Relaxed structures: AlBN2

Biaxial strain was applied to AlBN2 in the (001) plane. Positive strain is tensile. Indices refer to the conventional cell of the ordered crystal (Pmn21). The atoms and the rest of the lattice relaxed, so that the only stress is the imposed one.

AlBN2 (Pmn21), relaxed in BEEF-vdW (VASP):
{"group": "Pmn2_1", "cell": {"a": 2.847, "b": 5.045, "c": 4.548}, "sites": [["Al", "2a", 0, 0.0954, 0.4959], ["B", "2a", 0, 0.4163, 0.9961], ["N", "2a", 0, 0.1203, 0.9042], ["N", "2a", 0, 0.4465, 0.3539]]}

AlBN2 (Pmn21), -0.5% biaxial strain in the (001) plane, relaxed in r2SCAN (VASP):
{"group": "Pmn2_1", "cell": {"a": 2.816, "b": 4.992, "c": 4.532}, "sites": [["Al", "2a", 0, 0.0956, 0.497], ["B", "2a", 0, 0.4164, 0.9957], ["N", "2a", 0, 0.1193, 0.9031], ["N", "2a", 0, 0.4462, 0.3542]]}

AlBN2 (Pmn21), -0.5% biaxial strain in the (001) plane, relaxed in PBEsol (VASP):
{"group": "Pmn2_1", "cell": {"a": 2.807, "b": 5.019, "c": 4.513}, "sites": [["Al", "2a", 0, 0.0967, 0.495], ["B", "2a", 0, 0.4178, 0.9958], ["N", "2a", 0, 0.1219, 0.905], ["N", "2a", 0, 0.4483, 0.3543]]}

AlBN2 (Pmn21), -0.5% biaxial strain in the (001) plane, relaxed in BEEF-vdW (VASP):
{"group": "Pmn2_1", "cell": {"a": 2.833, "b": 5.02, "c": 4.561}, "sites": [["Al", "2a", 0, 0.0956, 0.4974], ["B", "2a", 0, 0.4164, 0.9954], ["N", "2a", 0, 0.1202, 0.9036], ["N", "2a", 0, 0.4465, 0.3536]]}

AlBN2 (Pmn21), -1% biaxial strain in the (001) plane, relaxed in r2SCAN (VASP):
{"group": "Pmn2_1", "cell": {"a": 2.802, "b": 4.966, "c": 4.547}, "sites": [["Al", "2a", 0, 0.0957, 0.4987], ["B", "2a", 0, 0.4165, 0.9949], ["N", "2a", 0, 0.1192, 0.9026], ["N", "2a", 0, 0.4461, 0.3538]]}

AlBN2 (Pmn21), -1% biaxial strain in the (001) plane, relaxed in PBEsol (VASP):
{"group": "Pmn2_1", "cell": {"a": 2.793, "b": 4.994, "c": 4.528}, "sites": [["Al", "2a", 0, 0.0968, 0.4968], ["B", "2a", 0, 0.4179, 0.9951], ["N", "2a", 0, 0.1217, 0.9043], ["N", "2a", 0, 0.4481, 0.3537]]}

AlBN2 (Pmn21), -1% biaxial strain in the (001) plane, relaxed in BEEF-vdW (VASP):
{"group": "Pmn2_1", "cell": {"a": 2.818, "b": 4.995, "c": 4.575}, "sites": [["Al", "2a", 0, 0.0957, 0.499], ["B", "2a", 0, 0.4166, 0.9946], ["N", "2a", 0, 0.12, 0.9031], ["N", "2a", 0, 0.4464, 0.3532]]}

AlBN2 (Pmn21), -1.5% biaxial strain in the (001) plane, relaxed in r2SCAN (VASP):
{"group": "Pmn2_1", "cell": {"a": 2.788, "b": 4.941, "c": 4.562}, "sites": [["Al", "2a", 0, 0.096, 0.5005], ["B", "2a", 0, 0.4166, 0.994], ["N", "2a", 0, 0.1189, 0.9021], ["N", "2a", 0, 0.446, 0.3534]]}

AlBN2 (Pmn21), -1.5% biaxial strain in the (001) plane, relaxed in PBEsol (VASP):
{"group": "Pmn2_1", "cell": {"a": 2.779, "b": 4.968, "c": 4.544}, "sites": [["Al", "2a", 0, 0.097, 0.4986], ["B", "2a", 0, 0.418, 0.9944], ["N", "2a", 0, 0.1215, 0.9037], ["N", "2a", 0, 0.4479, 0.3532]]}

AlBN2 (Pmn21), -1.5% biaxial strain in the (001) plane, relaxed in BEEF-vdW (VASP):
{"group": "Pmn2_1", "cell": {"a": 2.804, "b": 4.969, "c": 4.59}, "sites": [["Al", "2a", 0, 0.0959, 0.5007], ["B", "2a", 0, 0.4167, 0.9939], ["N", "2a", 0, 0.1198, 0.9026], ["N", "2a", 0, 0.4463, 0.3529]]}

AlBN2 (Pmn21), -1.5% biaxial strain in the (001) plane, other dimensions held, relaxed in r2SCAN (VASP):
{"group": "Pmn2_1", "cell": {"a": 2.788, "b": 4.941, "c": 4.518}, "sites": [["Al", "2a", 0, 0.0962, 0.4981], ["B", "2a", 0, 0.4168, 0.9951], ["N", "2a", 0, 0.1192, 0.9029], ["N", "2a", 0, 0.4468, 0.3538]]}

AlBN2 (Pmn21), -1.5% biaxial strain in the (001) plane, other dimensions held, relaxed in PBEsol (VASP):
{"group": "Pmn2_1", "cell": {"a": 2.779, "b": 4.968, "c": 4.498}, "sites": [["Al", "2a", 0, 0.0974, 0.4961], ["B", "2a", 0, 0.4183, 0.9953], ["N", "2a", 0, 0.1217, 0.9048], ["N", "2a", 0, 0.4488, 0.3539]]}

AlBN2 (Pmn21), -1.5% biaxial strain in the (001) plane, other dimensions held, relaxed in BEEF-vdW (VASP):
{"group": "Pmn2_1", "cell": {"a": 2.804, "b": 4.969, "c": 4.548}, "sites": [["Al", "2a", 0, 0.0962, 0.4986], ["B", "2a", 0, 0.417, 0.9948], ["N", "2a", 0, 0.12, 0.9034], ["N", "2a", 0, 0.447, 0.3533]]}
